Relaxed structures: InGa2AlO6

A uniaxial stress strained InGa2AlO6 along [1-100]. Positive strain is tensile. The atoms and the rest of the lattice relaxed, so that the only stress is the imposed one.

InGa2AlO6 (R3), -0.5% uniaxial strain along [1-100], relaxed in r2SCAN (VASP):
10
Lattice="-1.4536 -2.5429 -4.5538 -1.4537 2.5373 -4.5506 2.9163 -0.0029 -4.555" pbc="T T T"
Ga 0.01 -0.009 -11.622
In 0.003 -0.008 -8.714
O -0.142 -1.927 -7.918
O 1.731 0.828 -7.915
O -1.575 1.087 -7.913
O 1.492 -0.919 -5.746
O -1.527 -0.842 -5.746
O 0.047 1.752 -5.743
Ga 0.007 -0.002 -4.912
Al -0.001 -0.001 -2.068

InGa2AlO6 (R3), -0.5% uniaxial strain along [1-100], relaxed in PBEsol (VASP):
10
Lattice="-1.4555 -2.5471 -4.5524 -1.4556 2.5416 -4.5494 2.9204 -0.0027 -4.5539" pbc="T T T"
Ga 0.011 -0.01 -11.628
In 0.003 -0.008 -8.712
O -0.143 -1.929 -7.914
O 1.733 0.828 -7.913
O -1.576 1.09 -7.91
O 1.493 -0.924 -5.741
O -1.531 -0.841 -5.741
O 0.051 1.755 -5.738
Ga 0.007 -0.002 -4.92
Al -0.001 -0.001 -2.062

InGa2AlO6 (R3), +0.5% uniaxial strain along [1-100], relaxed in r2SCAN (VASP):
10
Lattice="-1.4746 -2.527 -4.5427 -1.4748 2.5328 -4.546 2.9392 0.0028 -4.541" pbc="T T T"
Ga -0.012 0.01 -11.601
In -0.003 0.008 -8.693
O -0.156 -1.909 -7.895
O 1.741 0.833 -7.898
O -1.6 1.089 -7.901
O 1.497 -0.909 -5.731
O -1.551 -0.832 -5.731
O 0.04 1.75 -5.735
Ga -0.008 0.002 -4.904
Al 0.001 0.001 -2.061

InGa2AlO6 (R3), +0.5% uniaxial strain along [1-100], relaxed in PBEsol (VASP):
10
Lattice="-1.4765 -2.5312 -4.5409 -1.4765 2.5368 -4.544 2.9434 0.0028 -4.5394" pbc="T T T"
Ga -0.011 0.01 -11.605
In -0.003 0.008 -8.69
O -0.157 -1.912 -7.892
O 1.743 0.833 -7.893
O -1.601 1.091 -7.897
O 1.498 -0.914 -5.725
O -1.555 -0.831 -5.725
O 0.044 1.754 -5.729
Ga -0.007 0.002 -4.911
Al 0.001 0.001 -2.055

InGa2AlO6 (R3), +1% uniaxial strain along [1-100], relaxed in r2SCAN (VASP):
10
Lattice="-1.4853 -2.519 -4.5379 -1.4858 2.5305 -4.5442 2.9502 0.0053 -4.5343" pbc="T T T"
Ga -0.024 0.019 -11.591
In -0.007 0.016 -8.683
O -0.163 -1.9 -7.885
O 1.745 0.835 -7.89
O -1.613 1.09 -7.896
O 1.5 -0.904 -5.724
O -1.563 -0.828 -5.724
O 0.036 1.749 -5.732
Ga -0.015 0.003 -4.9
Al 0.001 0.003 -2.058

InGa2AlO6 (R3), +1% uniaxial strain along [1-100], relaxed in PBEsol (VASP):
10
Lattice="-1.4871 -2.5233 -4.5357 -1.4872 2.5344 -4.5419 2.9547 0.0054 -4.5324" pbc="T T T"
Ga -0.023 0.02 -11.595
In -0.006 0.015 -8.679
O -0.164 -1.903 -7.881
O 1.747 0.835 -7.885
O -1.613 1.092 -7.891
O 1.501 -0.909 -5.718
O -1.567 -0.826 -5.717
O 0.04 1.753 -5.725
Ga -0.014 0.003 -4.906
Al 0.001 0.003 -2.052

InGa2AlO6 (R3), +1% uniaxial strain along [1-100], other dimensions held, relaxed in r2SCAN (VASP):
10
Lattice="-1.4786 -2.5357 -4.5498 -1.4786 2.5357 -4.5498 2.9572 0 -4.5498" pbc="T T T"
Ga -0.003 0.003 -11.621
In 0.004 0.004 -8.706
O -0.152 -1.917 -7.906
O 1.754 0.829 -7.908
O -1.6 1.086 -7.909
O 1.508 -0.915 -5.741
O -1.555 -0.838 -5.737
O 0.045 1.75 -5.741
Ga -0.005 -0.003 -4.913
Al 0.003 0 -2.064

InGa2AlO6 (R3), +1% uniaxial strain along [1-100], other dimensions held, relaxed in PBEsol (VASP):
10
Lattice="-1.4806 -2.5391 -4.5464 -1.4806 2.5391 -4.5464 2.9612 0 -4.5464" pbc="T T T"
Ga -0.004 0.003 -11.621
In 0.004 0.004 -8.7
O -0.153 -1.919 -7.9
O 1.756 0.829 -7.901
O -1.601 1.088 -7.902
O 1.509 -0.92 -5.734
O -1.559 -0.836 -5.729
O 0.049 1.753 -5.733
Ga -0.005 -0.003 -4.918
Al 0.003 0 -2.058
